Crystal record: Cs2K2ZnSb2 (R-3m)

The starting structure is a calculated one from the Open Quantum Materials Database.

Method
We optimised the atoms and lattice with plane-wave HSE06 in our DFT code, keeping the symmetry. We then ran TPSS (VASP) on the result. For comparison we relaxed it with r2SCAN (our DFT code) and the machine-learned potential SevenNet-0.

Computing times, on virtual CPUs of a shared AMD EPYC server
Method | k-points | One run
HSE06 (our DFT code) | 5×5×5 | 40 s on 6 CPUs
r2SCAN (our DFT code) | 5×5×5 | 59 s on 1 CPU
TPSS (VASP) | 5×5×5 | not given
DD-r2SCANH (VASP) | 3×3×3 | not given
SevenNet-0 | n/a | under 1 s on 1 CPU
One run is the wall time to compute the 7-atom cell from scratch, at fixed geometry with those k-points, plus any analysis of its bands, orbitals and charges, which differs between methods. One run of DD-r2SCANH (VASP) leaves out the run for its permittivity.

Spin-orbit coupling is left out of the properties listed below, though the crystal holds Sb.

Structure
The crystal is trigonal (R-3m). Its primitive cell in POSCAR format:
Cs2K2ZnSb2
1.0
3.1946 5.5331 0
-3.1946 5.5331 0
0 -3.6888 9.5692
K Zn Sb Cs
2 1 2 2
Direct
0.2085 0.2085 0.6254
0.7915 0.7915 0.3746
0 0 0
0.087 0.087 0.261
0.913 0.913 0.739
0.3782 0.3782 0.1346
0.6218 0.6218 0.8654

K has 4 Sb at 3.49 to 3.85 Å.

Properties
Property | Method and value
Band gap (eV) | HSE06 gives 1.44, r2SCAN gives 1.37, TPSS gives 1.15
Formation energy (eV/atom) | HSE06 gives −0.496, r2SCAN gives −0.569, SevenNet-0 gives −0.426
Volume per atom (Å³) | HSE06 gives 48.33, r2SCAN gives 47.56, SevenNet-0 gives 50.27
Bulk modulus (GPa) | SevenNet-0 gives 7
Harmonic-mean electron mass (m_e) | r2SCAN gives 0.279
Harmonic-mean hole mass (m_e) | r2SCAN gives 1.54
Shear modulus (GPa) | SevenNet-0 gives 5
Debye temperature from elasticity (K) | SevenNet-0 gives 109

In HSE06 the gap is indirect. The hybrid DD-r2SCANH in the program VASP disagrees on the band gap, giving 2.09 eV. Local-orbital LDA in the program SIESTA disagrees on the volume per atom, giving 42.48 Å³.

Stability
At 0 K, HSE06 finds no imaginary vibration at the zone centre.